Relaxed structures: Cs2Pb2Cl3Br3

Biaxial strain was applied to Cs2Pb2Cl3Br3 in the (100) plane. Positive strain is tensile. Indices refer to the conventional cell of the ordered crystal (Cm). The atoms and the rest of the lattice relaxed, so that the only stress is the imposed one.

Cs2Pb2Cl3Br3 (Cm), -1.6% biaxial strain in the (100) plane, relaxed in LDA (VASP):
{"group": "Cm", "cell": {"a": 8.23, "b": 7.824, "c": 11.147, "beta": 90.84}, "sites": [["Br", "2a", 0.021, 0.5, 0.5085], ["Br", "4b", 0.2906, 0.2604, 0.2599], ["Cl", "2a", 0.0345, 0.5, 0.004], ["Cl", "4b", 0.2139, 0.2366, 0.7697], ["Cs", "2a", 0.0604, 0, 0.4883], ["Cs", "2a", 0.4574, 0.5, 0.9727], ["Pb", "2a", 0.0291, 0.5, 0.2489], ["Pb", "2a", 0.4768, 0, 0.7625]]}

Cs2Pb2Cl3Br3 (Cm), -0.8% biaxial strain in the (100) plane, relaxed in LDA (VASP):
{"group": "Cm", "cell": {"a": 8.16, "b": 7.888, "c": 11.238, "beta": 90.48}, "sites": [["Br", "2a", 0.0181, 0.5, 0.5077], ["Br", "4b", 0.2903, 0.2619, 0.2621], ["Cl", "2a", 0.0305, 0.5, 0.0037], ["Cl", "4b", 0.2183, 0.2369, 0.7705], ["Cs", "2a", 0.0555, 0, 0.4868], ["Cs", "2a", 0.4585, 0.5, 0.9708], ["Pb", "2a", 0.0272, 0.5, 0.2481], ["Pb", "2a", 0.4809, 0, 0.7619]]}

Cs2Pb2Cl3Br3 (Cm), +0.8% biaxial strain in the (100) plane, relaxed in LDA (VASP):
{"group": "Cm", "cell": {"a": 8.012, "b": 8.015, "c": 11.419, "beta": 90.02}, "sites": [["Br", "2a", 0.0154, 0.5, 0.4935], ["Br", "4b", 0.2895, 0.2645, 0.7343], ["Cl", "2a", 0.0227, 0.5, 0.9972], ["Cl", "4b", 0.2252, 0.2377, 0.227], ["Cs", "2a", 0.0481, 0, 0.5169], ["Cs", "2a", 0.4625, 0.5, 0.0327], ["Pb", "2a", 0.0233, 0.5, 0.7539], ["Pb", "2a", 0.4865, 0, 0.2392]]}

Cs2Pb2Cl3Br3 (Cm), +1.6% biaxial strain in the (100) plane, relaxed in LDA (VASP):
{"group": "Cm", "cell": {"a": 7.941, "b": 8.078, "c": 11.51, "beta": 90.42}, "sites": [["Br", "2a", 0.0133, 0.5, 0.4939], ["Br", "4b", 0.2887, 0.2655, 0.7322], ["Cl", "2a", 0.0192, 0.5, 0.9976], ["Cl", "4b", 0.2296, 0.2387, 0.2259], ["Cs", "2a", 0.0427, 0, 0.5186], ["Cs", "2a", 0.4652, 0.5, 0.0349], ["Pb", "2a", 0.0213, 0.5, 0.7549], ["Pb", "2a", 0.4896, 0, 0.2398]]}

Cs2Pb2Cl3Br3 (Cm), +1.6% biaxial strain in the (100) plane, other dimensions held, relaxed in LDA (VASP):
{"group": "Cm", "cell": {"a": 8.086, "b": 8.078, "c": 11.51, "beta": 90.2}, "sites": [["Br", "2a", 0.0116, 0.5, 0.508], ["Br", "4b", 0.2897, 0.2634, 0.2659], ["Cl", "2a", 0.0244, 0.5, 0.0043], ["Cl", "4b", 0.2251, 0.2381, 0.7749], ["Cs", "2a", 0.0517, 0, 0.4772], ["Cs", "2a", 0.4601, 0.5, 0.963], ["Pb", "2a", 0.025, 0.5, 0.2475], ["Pb", "2a", 0.4857, 0, 0.7625]]}
